Relaxed structures from a DFT study of Sn on Ce's site in CeO2 (Fm-3m)

They can include metastable forms and reference structures, such as a clean host or a free molecule. Learned potentials proposed many of the starting structures, and made any amorphous part.

A periodic cell (Ce19O40Sn, charge +1, net moment 1 μB), relaxed in DD-RSH-CAM:
60
Lattice="-2.7188 5.4377 8.1565 8.1565 5.4377 2.7188 -8.1565 5.4377 -2.7188" pbc="T T T"
O -4.212 3.984 -1.307
O -6.696 6.975 -1.259
Ce -2.771 8.095 -0.069
Ce -2.739 2.72 -0.031
Ce -0.011 5.422 0.011
Ce -5.471 5.474 0.004
O 1.072 9.724 1.204
O -1.334 3.887 1.324
O -4.125 6.871 1.278
O -4.073 4.163 1.445
O 1.391 4.225 1.369
O -1.372 6.643 1.392
O -6.829 6.705 1.417
O 4.058 6.695 1.397
O 1.36 6.942 1.375
O -4.107 9.59 1.355
O -1.517 9.284 1.525
Ce 0.032 2.724 2.719
Ce -2.717 5.414 2.72
Ce 2.748 5.442 2.731
Ce -5.427 8.159 2.712
Ce 0.065 8.089 2.793
Ce -2.765 10.929 2.771
O 6.922 6.511 3.95
O -9.336 9.292 3.917
O -1.376 4.183 4.017
O -4.051 6.733 4.003
O 1.4 9.418 3.993
O -1.419 12.345 4.022
O 1.332 3.99 4.095
O 1.432 6.714 4.081
O 4.162 6.892 4.119
O -4.04 9.461 4.069
O -6.717 9.595 4.095
O -1.338 9.613 4.107
O -4.139 12.171 4.079
O -1.293 6.889 4.172
Ce 0.009 5.389 5.446
Ce -2.739 8.175 5.42
Ce -0.008 10.848 5.438
Ce -5.452 10.887 5.422
Ce 2.725 8.178 5.466
Ce -2.675 13.617 5.461
O -4.177 6.993 6.678
O 1.351 9.601 6.73
O 1.271 6.883 6.774
O -1.387 9.345 6.818
O -4.134 9.675 6.796
O -6.769 12.141 6.765
O -1.361 12.068 6.793
O -4.075 12.398 6.797
O -1.489 6.57 6.931
O 4.054 9.45 6.948
O 1.386 12.317 6.856
Sn -2.694 5.535 8.144
Ce -0.009 13.575 8.124
Ce -0.001 8.156 8.161
Ce 2.735 10.933 8.167
O 1.443 9.413 9.461
O 4.25 9.74 9.792

A periodic cell (Ce19O40Sn), relaxed in DD-RSH-CAM:
60
Lattice="-2.7188 5.4377 8.1565 8.1565 5.4377 2.7188 -8.1565 5.4377 -2.7188" pbc="T T T"
O -6.966 6.546 -1.53
O -4.171 6.899 -1.31
Sn 0 0.002 0.002
Ce -2.714 2.723 0.025
Ce -5.444 5.393 0
Ce 0.001 5.437 0
Ce -2.732 8.157 -0.035
O -1.186 9.768 1.19
O 1.325 3.886 1.347
O -4.105 3.986 1.3
O -6.771 6.89 1.252
O -1.344 6.989 1.326
O 4.016 4.184 1.389
O -1.373 4.258 1.385
O 1.385 6.616 1.373
O -4.083 6.71 1.427
O -3.971 9.426 1.387
O 1.532 9.277 1.532
Ce -0.037 2.722 2.735
Ce 2.721 5.406 2.732
Ce -2.73 5.471 2.72
Ce -5.436 8.156 2.719
Ce 0.025 8.155 2.715
Ce -2.717 10.921 2.712
O -1.387 6.693 4.015
O -1.41 9.415 3.985
O 1.428 4.165 4.086
O 3.999 6.705 4.062
O 1.3 6.889 4.108
O -6.901 9.425 4.051
O -4.146 9.604 4.074
O -1.329 12.131 4.142
O -4.016 12.33 4.05
O -1.313 3.979 4.173
O -4.104 6.89 4.183
O 6.632 7.032 4.243
O 1.343 9.61 4.161
O -9.686 9.769 4.253
Ce -0.002 5.481 5.447
Ce -2.683 8.155 5.424
Ce 2.719 8.157 5.438
Ce -5.438 10.846 5.426
Ce 0.014 10.906 5.437
Ce -2.742 13.592 5.444
O -1.187 7.036 6.628
O 4.095 9.611 6.717
O 1.366 12.148 6.728
O 1.442 6.704 6.815
O -4.044 9.325 6.811
O -6.732 9.621 6.769
O -1.346 9.697 6.772
O -4.103 12.055 6.786
O -1.372 12.428 6.831
O 1.391 9.424 6.859
O -3.904 6.548 6.969
Ce -0.004 8.162 8.133
Ce 2.728 10.835 8.159
Ce 0.015 13.595 8.192
O 3.912 9.282 9.348
O 1.454 12.337 9.469
